Relaxed structures: TiSe

In TiSe, one Ti atom in 18 was replaced by Al or Ir. All runs used one cell of 36 atoms, in which the atoms and the lattice relaxed.

Al substituting for Ti in TiSe (P63/mmc), 1 in 18, relaxed in r2SCAN (doubtful: the cells may differ in a second way, such as a distortion that only some of them made, so their differences needn't come from the stated change):
{"group": "R-3m", "cell": {"a": 10.473, "c": 19.843}, "sites": [["Al", "3a", 0, 0, 0], ["Se", "18h", 0.1034, 0.5517, 0.5914], ["Se", "18h", 0.1074, 0.2148, 0.2453], ["Se", "18h", 0.1108, 0.5554, 0.2479], ["Ti", "3b", 0, 0, 0.5], ["Ti", "6c", 0, 0, 0.16], ["Ti", "6c", 0, 0, 0.3338], ["Ti", "18f", 0, 0.3604, 0], ["Ti", "18g", 0, 0.3488, 0.5]]}

Al substituting for Ti in TiSe (P63/mmc), 1 in 18, relaxed in PBEsol:
{"group": "R-3m", "cell": {"a": 10.111, "c": 20.265}, "sites": [["Al", "3a", 0, 0, 0], ["Se", "18h", 0.1101, 0.5551, 0.5827], ["Se", "18h", 0.1106, 0.5553, 0.9162], ["Se", "18h", 0.1107, 0.2215, 0.584], ["Ti", "3b", 0, 0, 0.5], ["Ti", "6c", 0, 0, 0.1671], ["Ti", "6c", 0, 0, 0.3328], ["Ti", "18f", 0, 0.3372, 0], ["Ti", "18g", 0, 0.3304, 0.5]]}

Al substituting for Ti in TiSe (P63/mmc), 1 in 18, relaxed in HSE06 (doubtful: the cells may differ in a second way, such as a distortion that only some of them made, so their differences needn't come from the stated change):
{"group": "R-3m", "cell": {"a": 10.311, "c": 19.985}, "sites": [["Al", "3a", 0, 0, 0], ["Se", "18h", 0.1035, 0.5518, 0.5922], ["Se", "18h", 0.1073, 0.2146, 0.2455], ["Se", "18h", 0.1111, 0.5555, 0.2477], ["Ti", "3b", 0, 0, 0.5], ["Ti", "6c", 0, 0, 0.1611], ["Ti", "6c", 0, 0, 0.333], ["Ti", "18f", 0, 0.3626, 0], ["Ti", "18g", 0, 0.3515, 0.5]]}

Ir substituting for Ti in TiSe (P63/mmc), 1 in 18, relaxed in r2SCAN (doubtful: the cells may differ in a second way, such as a distortion that only some of them made, so their differences needn't come from the stated change):
{"group": "R-3m", "cell": {"a": 10.496, "c": 19.701}, "sites": [["Ir", "3a", 0, 0, 0], ["Se", "18h", 0.1022, 0.5511, 0.5912], ["Se", "18h", 0.1068, 0.2136, 0.2445], ["Se", "18h", 0.1108, 0.5554, 0.2485], ["Ti", "3b", 0, 0, 0.5], ["Ti", "6c", 0, 0, 0.1574], ["Ti", "6c", 0, 0, 0.334], ["Ti", "18f", 0, 0.3611, 0], ["Ti", "18g", 0, 0.3505, 0.5]]}

Ir substituting for Ti in TiSe (P63/mmc), 1 in 18, relaxed in PBEsol:
{"group": "R-3m", "cell": {"a": 10.137, "c": 20.087}, "sites": [["Ir", "3a", 0, 0, 0], ["Se", "18h", 0.1068, 0.5534, 0.583], ["Se", "18h", 0.1106, 0.2212, 0.249], ["Se", "18h", 0.1107, 0.2215, 0.5839], ["Ti", "3b", 0, 0, 0.5], ["Ti", "6c", 0, 0, 0.1632], ["Ti", "6c", 0, 0, 0.3331], ["Ti", "18f", 0, 0.338, 0], ["Ti", "18g", 0, 0.3342, 0.5]]}

Ir substituting for Ti in TiSe (P63/mmc), 1 in 18, relaxed in HSE06 (doubtful: the cells may differ in a second way, such as a distortion that only some of them made, so their differences needn't come from the stated change):
{"group": "R-3m", "cell": {"a": 10.339, "c": 19.79}, "sites": [["Ir", "3a", 0, 0, 0], ["Se", "18h", 0.1017, 0.5509, 0.5918], ["Se", "18h", 0.1066, 0.2131, 0.2445], ["Se", "18h", 0.111, 0.222, 0.5818], ["Ti", "3b", 0, 0, 0.5], ["Ti", "6c", 0, 0, 0.158], ["Ti", "6c", 0, 0, 0.3336], ["Ti", "18f", 0, 0.3634, 0], ["Ti", "18g", 0, 0.3504, 0.5]]}
